Relaxed structures: Ga3AlPSb3

In Ga3AlPSb3, every P atom was replaced by N or As. Each began in the structure of Ga3AlPSb3, and the atoms and the lattice relaxed within its symmetry.

Ga3AlNSb3 (R3m), unstable to distortion according to a learned potential, relaxed in r2SCAN (VASP):
{"group": "R3m", "cell": {"a": 4.116, "c": 40.061}, "sites": [["Al", "3a", 0, 0, 0.5144], ["Ga", "3a", 0, 0, 0.2383], ["Ga", "3a", 0, 0, 0.7543], ["Ga", "3a", 0, 0, 0.9962], ["N", "3a", 0, 0, 0.5606], ["Sb", "3a", 0, 0, 0.062], ["Sb", "3a", 0, 0, 0.3048], ["Sb", "3a", 0, 0, 0.8194]]}

Ga3AlNSb3 (R3m), unstable to distortion according to a learned potential, relaxed in PBEsol (VASP):
{"group": "R3m", "cell": {"a": 4.087, "c": 40.129}, "sites": [["Al", "3a", 0, 0, 0.4851], ["Ga", "3a", 0, 0, 0.0037], ["Ga", "3a", 0, 0, 0.2456], ["Ga", "3a", 0, 0, 0.7621], ["N", "3a", 0, 0, 0.4389], ["Sb", "3a", 0, 0, 0.1808], ["Sb", "3a", 0, 0, 0.6956], ["Sb", "3a", 0, 0, 0.9382]]}

Ga3AlAsSb3 (R3m), relaxed in r2SCAN (VASP):
{"group": "R3m", "cell": {"a": 4.273, "c": 41.764}, "sites": [["Al", "3a", 0, 0, 0.4964], ["As", "3a", 0, 0, 0.4375], ["Ga", "3a", 0, 0, 0.0011], ["Ga", "3a", 0, 0, 0.249], ["Ga", "3a", 0, 0, 0.7532], ["Sb", "3a", 0, 0, 0.1856], ["Sb", "3a", 0, 0, 0.6896], ["Sb", "3a", 0, 0, 0.9376]]}

Ga3AlAsSb3 (R3m), held on the lattice of Ga3AlPSb3, relaxed in r2SCAN (VASP):
{"group": "R3m", "cell": {"a": 4.237, "c": 41.42}, "sites": [["Al", "3a", 0, 0, 0.4964], ["As", "3a", 0, 0, 0.4374], ["Ga", "3a", 0, 0, 0.0011], ["Ga", "3a", 0, 0, 0.2491], ["Ga", "3a", 0, 0, 0.7533], ["Sb", "3a", 0, 0, 0.1856], ["Sb", "3a", 0, 0, 0.6896], ["Sb", "3a", 0, 0, 0.9376]]}

Ga3AlAsSb3 (R3m), held on the lattice of Ga3AlPSb3, relaxed in PBEsol (VASP):
{"group": "R3m", "cell": {"a": 4.223, "c": 41.313}, "sites": [["Al", "3a", 0, 0, 0.4963], ["As", "3a", 0, 0, 0.4371], ["Ga", "3a", 0, 0, 0.0011], ["Ga", "3a", 0, 0, 0.2491], ["Ga", "3a", 0, 0, 0.7533], ["Sb", "3a", 0, 0, 0.1857], ["Sb", "3a", 0, 0, 0.6897], ["Sb", "3a", 0, 0, 0.9377]]}
